Relaxed structures: Pb3Hf2TiO9

In Pb3Hf2TiO9, one Hf atom in 4 (site 1 of 2) was replaced by V, Nb or Sb. All runs used one cell of 30 atoms, in which the atoms and the lattice relaxed.

Pb3Hf2TiO9 (P3m1), relaxed in r2SCAN (VASP):
{"group": "P3m1", "cell": {"a": 5.746, "c": 7.127}, "sites": [["Hf", "1a", 0, 0, 0.9804], ["Hf", "1c", "2/3", "1/3", 0.3223], ["O", "3d", 0.1758, 0.3516, 0.8382], ["O", "3d", 0.3209, 0.1605, 0.1779], ["O", "3d", 0.5009, 0.0018, 0.5177], ["Pb", "1a", 0, 0, 0.4487], ["Pb", "1b", "1/3", "2/3", 0.1019], ["Pb", "1c", "2/3", "1/3", 0.7821], ["Ti", "1b", "1/3", "2/3", 0.6481]]}

V substituting for Hf (site 1 of 2) in Pb3Hf2TiO9 (P3m1), 1 in 4, spin-polarized, relaxed in r2SCAN (VASP):
30
Lattice="5.6599 0 0 -2.83 5.0387 0.1036 0 0.2962 14.0715" pbc="T T T"
Hf -0.001 0.004 0.121
O -0.001 1.626 1.281
O -1.36 4.036 1.282
O 1.358 4.036 1.282
Pb 2.829 1.883 1.595
Ti -0.001 3.457 2.579
O 1.438 2.405 3.554
O 4.22 2.405 3.554
O -0.001 4.932 3.597
Pb -0.001 0.414 3.675
V 2.829 1.946 4.88
O 1.472 0.839 5.771
O 4.187 0.839 5.771
O 2.829 3.346 5.849
Pb -0.001 3.843 6.097
Hf -0.001 0.313 7.131
O -1.397 4.235 8.222
O 1.395 4.235 8.222
O -0.001 1.847 8.282
Pb 2.829 2.151 8.512
Ti -0.001 3.698 9.524
O 1.381 2.674 10.509
O 4.278 2.674 10.509
O -0.001 5.228 10.515
Pb -0.001 0.54 10.718
Hf 2.829 2.009 11.858
O 1.403 0.937 12.832
O 4.255 0.937 12.832
O 2.829 3.55 13.059
Pb -0.001 3.769 13.355

V substituting for Hf (site 1 of 2) in Pb3Hf2TiO9 (P3m1), 1 in 4, spin-polarized, relaxed in PBEsol (VASP):
30
Lattice="5.6394 0 0 -2.8197 5.001 0.089 0 0.2549 13.9972" pbc="T T T"
Hf -0.001 0.003 0.127
O -0.001 1.633 1.286
O -1.353 4.019 1.282
O 1.351 4.019 1.282
Pb 2.819 1.872 1.564
Ti -0.001 3.43 2.573
O 1.435 2.395 3.541
O 4.203 2.395 3.541
Pb -0.001 0.391 3.643
O -0.001 4.917 3.586
V 2.819 1.914 4.837
O 1.472 0.826 5.736
O 4.166 0.826 5.736
O 2.819 3.315 5.809
Pb -0.001 3.777 6.044
Hf -0.001 0.275 7.077
O -0.001 1.804 8.247
O -1.389 4.167 8.158
O 1.388 4.167 8.158
Pb 2.819 2.088 8.446
Ti -0.001 3.635 9.454
O -0.001 5.177 10.43
O -1.375 2.636 10.451
O 1.373 2.636 10.451
Pb -0.001 0.491 10.644
Hf 2.819 1.952 11.779
O 1.398 0.873 12.753
O 4.24 0.873 12.753
O 2.819 3.467 13.016
Pb -0.001 3.705 13.274

Nb substituting for Hf (site 1 of 2) in Pb3Hf2TiO9 (P3m1), 1 in 4, spin-polarized, relaxed in r2SCAN (VASP):
30
Lattice="5.7371 0 0 -2.8686 4.9685 0 0 0 14.1822" pbc="T T T"
Hf 0 0 0.137
O 0 1.732 1.185
O -1.369 4.103 1.185
O 1.369 4.103 1.185
Pb 2.869 1.656 1.545
Ti 0 3.312 2.494
O 2.869 0.026 3.505
O 1.456 2.471 3.505
O 4.281 2.471 3.505
Pb 0 0 3.853
Nb 2.869 1.656 4.75
O 1.414 0.816 5.818
O 4.324 0.816 5.818
O 2.869 3.336 5.818
Pb 0 3.312 6.315
Hf 0 0 7.199
O 0 1.741 8.221
O -1.361 4.098 8.221
O 1.361 4.098 8.221
Pb 2.869 1.656 8.606
Ti 0 3.312 9.558
O 2.869 0.008 10.508
O 1.441 2.48 10.508
O 4.296 2.48 10.508
Pb 0 0 10.975
Hf 2.869 1.656 11.881
O 1.386 0.8 12.933
O 4.352 0.8 12.933
O 2.869 3.369 12.933
Pb 0 3.312 13.458

Nb substituting for Hf (site 1 of 2) in Pb3Hf2TiO9 (P3m1), 1 in 4, spin-polarized, relaxed in PBEsol (VASP):
30
Lattice="5.7116 0 0 -2.8558 4.9464 0 0 0 14.1026" pbc="T T T"
Hf 0 0 0.139
O 0 1.727 1.2
O -1.36 4.083 1.2
O 1.36 4.083 1.2
Pb 2.856 1.649 1.506
Ti 0 3.298 2.479
O 2.856 0.019 3.492
O 1.445 2.463 3.492
O 4.267 2.463 3.492
Pb 0 0 3.799
Nb 2.856 1.649 4.712
O 1.414 0.816 5.786
O 4.298 0.816 5.786
O 2.856 3.314 5.786
Pb 0 3.298 6.262
Hf 0 0 7.144
O 0 1.734 8.182
O -1.354 4.08 8.182
O 1.354 4.08 8.182
Pb 2.856 1.649 8.541
Ti 0 3.298 9.492
O 2.856 0.006 10.456
O 1.433 2.47 10.456
O 4.278 2.47 10.456
Pb 0 0 10.893
Hf 2.856 1.649 11.802
O 1.381 0.797 12.876
O 4.33 0.797 12.876
O 2.856 3.351 12.876
Pb 0 3.298 13.364

Sb substituting for Hf (site 1 of 2) in Pb3Hf2TiO9 (P3m1), 1 in 4, spin-polarized, relaxed in r2SCAN (VASP) (doubtful: two programs disagree under PBEsol):
30
Lattice="5.7596 0 0 -2.8798 4.988 0 0 0 14.3282" pbc="T T T"
Hf 0 0 0.135
O 0 1.75 1.136
O -1.364 4.113 1.136
O 1.364 4.113 1.136
Pb 2.88 1.663 1.569
Ti 0 3.325 2.504
O 2.88 0.012 3.418
O 1.45 2.488 3.418
O 4.31 2.488 3.418
Pb 0 0 3.96
Sb 2.88 1.663 4.866
O 1.378 0.795 5.907
O 4.382 0.795 5.907
O 2.88 3.397 5.907
Pb 0 3.325 6.463
Hf 0 0 7.347
O 0 1.753 8.33
O -1.362 4.112 8.33
O 1.362 4.112 8.33
Pb 2.88 1.663 8.753
Ti 0 3.325 9.706
O 2.88 0.01 10.616
O 1.448 2.489 10.616
O 4.311 2.489 10.616
Pb 0 0 11.139
Hf 2.88 1.663 12.027
O 1.384 0.799 13.037
O 4.375 0.799 13.037
O 2.88 3.39 13.037
Pb 0 3.325 13.612

Sb substituting for Hf (site 1 of 2) in Pb3Hf2TiO9 (P3m1), 1 in 4, spin-polarized, relaxed in PBEsol (Quantum ESPRESSO) (doubtful: two programs disagree under PBEsol):
30
Lattice="5.7479 0 0 -2.874 4.9778 0 0 0 14.3146" pbc="T T T"
Hf 0 0 0.14
O 0 1.758 1.135
O -1.352 4.099 1.135
O 1.352 4.099 1.135
Pb 2.874 1.659 1.568
Ti 0 3.319 2.493
O 2.874 0.009 3.398
O 1.445 2.484 3.398
O 4.303 2.484 3.398
Pb 0 0 3.97
Sb 2.874 1.659 4.857
O 1.365 0.788 5.902
O 4.383 0.788 5.902
O 2.874 3.402 5.902
Pb 0 3.319 6.472
Hf 0 0 7.351
O 0 1.759 8.331
O -1.351 4.098 8.331
O 1.351 4.098 8.331
Pb 2.874 1.659 8.747
Ti 0 3.319 9.701
O 2.874 0.009 10.6
O 1.445 2.484 10.6
O 4.303 2.484 10.6
Pb 0 0 11.14
Hf 2.874 1.659 12.006
O 1.376 0.794 13.022
O 4.372 0.794 13.022
O 2.874 3.389 13.022
Pb 0 3.319 13.603
